Relaxed structures: RbDyPdO3

In RbDyPdO3, every Dy atom was replaced by In or La. Each began in the structure of RbDyPdO3, and the atoms and the lattice relaxed within its symmetry.

RbDyPdO3 (Imm2), spin-polarized, unstable to distortion according to a learned potential, relaxed in PBEsol (VASP):
{"group": "Imm2", "cell": {"a": 3.517, "b": 3.986, "c": 12.414}, "sites": [["Dy", "2b", 0, 0.5, 0.6514], ["O", "2a", 0, 0, 0.0279], ["O", "2b", 0, 0.5, 0.1515], ["O", "2b", 0, 0.5, 0.8211], ["Pd", "2b", 0, 0.5, 0.9917], ["Rb", "2b", 0, 0.5, 0.3563]]}

RbInPdO3 (Imm2), held on the lattice of RbDyPdO3, relaxed in PBEsol (VASP):
{"group": "Imm2", "cell": {"a": 3.517, "b": 3.986, "c": 12.414}, "sites": [["In", "2b", 0, 0.5, 0.6544], ["O", "2a", 0, 0, 0.0308], ["O", "2b", 0, 0.5, 0.1493], ["O", "2b", 0, 0.5, 0.8187], ["Pd", "2b", 0, 0.5, 0.993], ["Rb", "2b", 0, 0.5, 0.3538]]}
